Relaxed structures: AuBe

One point defect at a time was put into AuBe: Au vacancy; Be-on-Au antisite; B interstitial. The perfect cell has 32 atoms. Its lattice was held, and the atoms relaxed.

AuBe (P213), relaxed in r2SCAN (VASP):
{"group": "P2_13", "cell": {"a": 4.687}, "sites": [["Au", "4a", 0.0953, 0.9047, 0.4047], ["Be", "4a", 0.0962, 0.4038, 0.5962]]}

A neutral Au vacancy in AuBe (P213), 32-atom cell, relaxed in r2SCAN (VASP):
{"group": "R3", "cell": {"a": 13.257, "c": 8.118}, "sites": [["Au", "9b", 0.0506, 0.6974, 0.6941], ["Au", "9b", 0.0509, 0.1936, 0.7015], ["Au", "9b", 0.1356, 0.0198, 0.362], ["Au", "9b", 0.1559, 0.4553, 0.693], ["Au", "9b", 0.1653, 0.3348, 0.2373], ["Be", "3a", 0, 0, 0.6155], ["Be", "9b", 0.0056, 0.5014, 0.5934], ["Be", "9b", 0.0162, 0.3821, 0.1357], ["Be", "9b", 0.0201, 0.8769, 0.1426], ["Be", "9b", 0.031, 0.8158, 0.4689], ["Be", "9b", 0.19, 0.7134, 0.4652]]}

A neutral Be-on-Au antisite in AuBe (P213), 32-atom cell, relaxed in r2SCAN (VASP):
{"group": "R3", "cell": {"a": 13.257, "c": 8.118}, "sites": [["Au", "9b", 0.0003, 0.4964, 0.9013], ["Au", "9b", 0.0487, 0.6967, 0.6982], ["Au", "9b", 0.0523, 0.1934, 0.706], ["Au", "9b", 0.1347, 0.0182, 0.3677], ["Au", "9b", 0.1604, 0.4589, 0.6948], ["Be", "3a", 0, 0, 0.5978], ["Be", "3a", 0, 0, 0.8874], ["Be", "9b", 0.016, 0.3817, 0.1362], ["Be", "9b", 0.0209, 0.8846, 0.1399], ["Be", "9b", 0.0315, 0.8142, 0.471], ["Be", "9b", 0.1659, 0.334, 0.9266], ["Be", "9b", 0.1854, 0.7194, 0.4632]]}

A neutral B interstitial in AuBe (P213), 32-atom cell, relaxed in r2SCAN (VASP):
{"group": "R3", "cell": {"a": 13.257, "c": 8.118}, "sites": [["Au", "3a", 0, 0, 0.163], ["Au", "9b", 0.0494, 0.7003, 0.9486], ["Au", "9b", 0.0516, 0.1942, 0.9509], ["Au", "9b", 0.1402, 0.4425, 0.9488], ["Au", "9b", 0.1409, 0.0275, 0.615], ["Au", "9b", 0.1664, 0.3362, 0.4933], ["B", "3a", 0, 0, 0.4377], ["Be", "3a", 0, 0, 0.8546], ["Be", "9b", 0.0077, 0.5072, 0.8486], ["Be", "9b", 0.02, 0.3876, 0.3879], ["Be", "9b", 0.0226, 0.868, 0.3777], ["Be", "9b", 0.0386, 0.817, 0.7189], ["Be", "9b", 0.1851, 0.7203, 0.7252]]}

A neutral B interstitial in AuBe (P213), 32-atom cell, relaxed in PBEsol (VASP):
{"group": "R3", "cell": {"a": 13.172, "c": 8.066}, "sites": [["Au", "3a", 0, 0, 0.1627], ["Au", "9b", 0.0488, 0.7004, 0.9484], ["Au", "9b", 0.0514, 0.1948, 0.9515], ["Au", "9b", 0.1403, 0.0258, 0.6155], ["Au", "9b", 0.1417, 0.4435, 0.9497], ["Au", "9b", 0.1665, 0.3365, 0.4922], ["B", "3a", 0, 0, 0.4384], ["Be", "3a", 0, 0, 0.8535], ["Be", "9b", 0.007, 0.5064, 0.8481], ["Be", "9b", 0.0194, 0.3868, 0.3885], ["Be", "9b", 0.0226, 0.8677, 0.3779], ["Be", "9b", 0.0376, 0.8167, 0.7189], ["Be", "9b", 0.1856, 0.7202, 0.7246]]}
